Relaxed structures: In2GaTe2S2

A uniaxial stress strained In2GaTe2S2 along [100]. Positive strain is tensile. Indices refer to the conventional cell of the ordered crystal (Pm). The atoms and the rest of the lattice relaxed, so that the only stress is the imposed one.

In2GaTe2S2 (Pm), +1% uniaxial strain along [100], relaxed in PBE+D3(BJ):
{"group": "Pm", "cell": {"a": 7.446, "b": 4.078, "c": 13.114, "beta": 93.21}, "sites": [["Ga", "1a", 0.3261, 0, 0.6355], ["Ga", "1b", 0.8058, 0.5, 0.7118], ["In", "1a", 0.0168, 0, 0.3228], ["In", "1a", 0.6548, 0, 0.9858], ["In", "1b", 0.1652, 0.5, 0.9795], ["In", "1b", 0.5292, 0.5, 0.2829], ["S", "1a", 0.9448, 0, 0.6659], ["S", "1b", 0.5062, 0.5, 0.0948], ["S", "1b", 0.5242, 0.5, 0.6362], ["S", "1b", 0.8188, 0.5, 0.8918], ["Te", "1a", 0.3288, 0, 0.8581], ["Te", "1a", 0.3744, 0, 0.4008], ["Te", "1a", 0.9987, 0, 0.1116], ["Te", "1b", 0.8395, 0.5, 0.4225]]}

In2GaTe2S2 (Pm), +2% uniaxial strain along [100], relaxed in PBE+D3(BJ):
{"group": "Pm", "cell": {"a": 7.519, "b": 4.063, "c": 13.093, "beta": 92.88}, "sites": [["Ga", "1a", 0.332, 0, 0.6366], ["Ga", "1b", 0.8076, 0.5, 0.7115], ["In", "1a", 0.0182, 0, 0.3225], ["In", "1a", 0.6518, 0, 0.9856], ["In", "1b", 0.1616, 0.5, 0.9795], ["In", "1b", 0.5312, 0.5, 0.2831], ["S", "1a", 0.9475, 0, 0.6665], ["S", "1b", 0.5035, 0.5, 0.0951], ["S", "1b", 0.5292, 0.5, 0.6358], ["S", "1b", 0.8172, 0.5, 0.8919], ["Te", "1a", 0.3286, 0, 0.8586], ["Te", "1a", 0.3724, 0, 0.4002], ["Te", "1a", 0.994, 0, 0.1112], ["Te", "1b", 0.8384, 0.5, 0.4219]]}

In2GaTe2S2 (Pm), +3% uniaxial strain along [100], relaxed in PBE+D3(BJ):
{"group": "Pm", "cell": {"a": 7.593, "b": 4.049, "c": 13.07, "beta": 92.6}, "sites": [["Ga", "1a", 0.3385, 0, 0.6378], ["Ga", "1b", 0.8102, 0.5, 0.7111], ["In", "1a", 0.0173, 0, 0.3223], ["In", "1a", 0.6499, 0, 0.9852], ["In", "1b", 0.1594, 0.5, 0.9798], ["In", "1b", 0.5312, 0.5, 0.2835], ["S", "1a", 0.9506, 0, 0.6667], ["S", "1b", 0.5019, 0.5, 0.0954], ["S", "1b", 0.5345, 0.5, 0.6352], ["S", "1b", 0.8165, 0.5, 0.892], ["Te", "1a", 0.329, 0, 0.859], ["Te", "1a", 0.3685, 0, 0.3997], ["Te", "1a", 0.9902, 0, 0.1109], ["Te", "1b", 0.8356, 0.5, 0.4215]]}

In2GaTe2S2 (Pm), +3% uniaxial strain along [100], other dimensions held, relaxed in PBE+D3(BJ):
{"group": "Pm", "cell": {"a": 7.593, "b": 4.097, "c": 13.134, "beta": 93.95}, "sites": [["Ga", "1a", 0.326, 0, 0.6353], ["Ga", "1b", 0.8001, 0.5, 0.7126], ["In", "1a", 0.0275, 0, 0.3214], ["In", "1a", 0.6504, 0, 0.985], ["In", "1b", 0.1598, 0.5, 0.9792], ["In", "1b", 0.5367, 0.5, 0.2826], ["S", "1a", 0.9381, 0, 0.6704], ["S", "1b", 0.5068, 0.5, 0.0949], ["S", "1b", 0.5215, 0.5, 0.6383], ["S", "1b", 0.8132, 0.5, 0.8934], ["Te", "1a", 0.3228, 0, 0.8597], ["Te", "1a", 0.3829, 0, 0.3982], ["Te", "1a", 0.9969, 0, 0.11], ["Te", "1b", 0.8504, 0.5, 0.4189]]}
